Relaxed structures: AlCl3

In a sheet of AlCl3, every Al atom was replaced by Ti, Ga or In. Each began in the structure of AlCl3, and the atoms and the in-plane lattice relaxed within its symmetry.

A sheet of InCl3, relaxed in PBE (GPAW):
8
Lattice="6.5524 -0.0019 0 -3.2745 5.6755 0 0 0 15.9742" pbc="T T F"
Cl 2.822 0.787 6.525
Cl -0.728 2.837 6.525
Cl 2.823 4.886 6.525
In 4.915 0.944 7.987
In -1.637 4.729 7.987
Cl 0.455 0.788 9.45
Cl 4.005 2.836 9.45
Cl 0.456 4.887 9.45

A sheet of TiCl3, held on the lattice of AlCl3, spin-polarized, relaxed in PBE (GPAW):
8
Lattice="6.0215 -0.0017 0 -3.0092 5.2156 0 0 0 15.6787" pbc="T T F"
Cl 2.552 0.795 6.422
Cl -0.586 2.608 6.422
Cl 2.553 4.418 6.422
Ti 4.516 0.868 7.839
Ti -1.504 4.346 7.839
Cl 0.46 0.795 9.256
Cl 3.598 2.606 9.256
Cl 0.461 4.419 9.256
